Relaxed structures: Ta2W2Mo3P7

In Ta2W2Mo3P7, one W atom in 8 (site 1 of 2) was replaced by Fe or Hf. All runs used one cell of 56 atoms, in which the atoms and the lattice relaxed.

Ta2W2Mo3P7 (P3m1), relaxed in PBEsol:
{"group": "P3m1", "cell": {"a": 3.228, "c": 22.539}, "sites": [["Mo", "1a", 0, 0, 0.7147], ["Mo", "1a", 0, 0, 0.855], ["Mo", "1a", 0, 0, 0.995], ["P", "1b", "1/3", "2/3", 0.0652], ["P", "1b", "1/3", "2/3", 0.214], ["P", "1b", "1/3", "2/3", 0.3626], ["P", "1b", "1/3", "2/3", 0.5036], ["P", "1b", "1/3", "2/3", 0.6446], ["P", "1b", "1/3", "2/3", 0.7849], ["P", "1b", "1/3", "2/3", 0.9251], ["Ta", "1a", 0, 0, 0.1396], ["Ta", "1a", 0, 0, 0.2883], ["W", "1a", 0, 0, 0.4333], ["W", "1a", 0, 0, 0.5741]]}

Fe substituting for W (site 1 of 2) in Ta2W2Mo3P7 (P3m1), 1 in 8, spin-polarized, relaxed in PBEsol:
{"group": "P3m1", "cell": {"a": 6.454, "c": 22.475}, "sites": [["Fe", "1a", 0, 0, 0.4249], ["Mo", "1a", 0, 0, 0.0054], ["Mo", "1a", 0, 0, 0.146], ["Mo", "1a", 0, 0, 0.2863], ["Mo", "3d", 0.0003, 0.5001, 0.0053], ["Mo", "3d", 0.0015, 0.5007, 0.2863], ["Mo", "3d", 0.5001, 0.0001, 0.1456], ["P", "1c", "2/3", "1/3", 0.0753], ["P", "1c", "2/3", "1/3", 0.2159], ["P", "1c", "2/3", "1/3", 0.3566], ["P", "1c", "2/3", "1/3", 0.4953], ["P", "1c", "2/3", "1/3", 0.6362], ["P", "1c", "2/3", "1/3", 0.7858], ["P", "1c", "2/3", "1/3", 0.935], ["P", "3d", 0.1623, 0.3246, 0.4944], ["P", "3d", 0.1625, 0.325, 0.3571], ["P", "3d", 0.1667, 0.3334, 0.7856], ["P", "3d", 0.1667, 0.3334, 0.0755], ["P", "3d", 0.1668, 0.3336, 0.9349], ["P", "3d", 0.1673, 0.3346, 0.6366], ["P", "3d", 0.1674, 0.3348, 0.216], ["Ta", "1a", 0, 0, 0.7108], ["Ta", "1a", 0, 0, 0.8603], ["Ta", "3d", 0.0003, 0.5001, 0.7111], ["Ta", "3d", 0.5, 0.0001, 0.8603], ["W", "1a", 0, 0, 0.5655], ["W", "3d", 0.0025, 0.5013, 0.5655], ["W", "3d", 0.5002, 0.0004, 0.4259]]}

Hf substituting for W (site 1 of 2) in Ta2W2Mo3P7 (P3m1), 1 in 8, relaxed in PBEsol:
{"group": "P3m1", "cell": {"a": 6.469, "c": 22.601}, "sites": [["Hf", "1a", 0, 0, 0.4257], ["Mo", "1a", 0, 0, 0.0048], ["Mo", "1a", 0, 0, 0.1442], ["Mo", "1a", 0, 0, 0.2841], ["Mo", "3d", 0.5001, 0.0001, 0.0047], ["Mo", "3d", 0.5001, 0.0002, 0.1441], ["Mo", "3d", 0.5007, 0.0013, 0.2836], ["P", "1c", "2/3", "1/3", 0.0744], ["P", "1c", "2/3", "1/3", 0.2138], ["P", "1c", "2/3", "1/3", 0.3552], ["P", "1c", "2/3", "1/3", 0.4968], ["P", "1c", "2/3", "1/3", 0.6391], ["P", "1c", "2/3", "1/3", 0.7866], ["P", "1c", "2/3", "1/3", 0.9348], ["P", "3d", 0.1664, 0.3329, 0.6387], ["P", "3d", 0.1665, 0.333, 0.7866], ["P", "3d", 0.1666, 0.3332, 0.9348], ["P", "3d", 0.1667, 0.3334, 0.0744], ["P", "3d", 0.1668, 0.3335, 0.2139], ["P", "3d", 0.1696, 0.3393, 0.4987], ["P", "3d", 0.1703, 0.3406, 0.353], ["Ta", "1a", 0, 0, 0.7124], ["Ta", "1a", 0, 0, 0.8607], ["Ta", "3d", 0.0002, 0.5001, 0.8607], ["Ta", "3d", 0.0005, 0.5002, 0.7126], ["W", "1a", 0, 0, 0.5675], ["W", "3d", 0.5004, 0.0008, 0.4259], ["W", "3d", 0.501, 0.002, 0.5684]]}
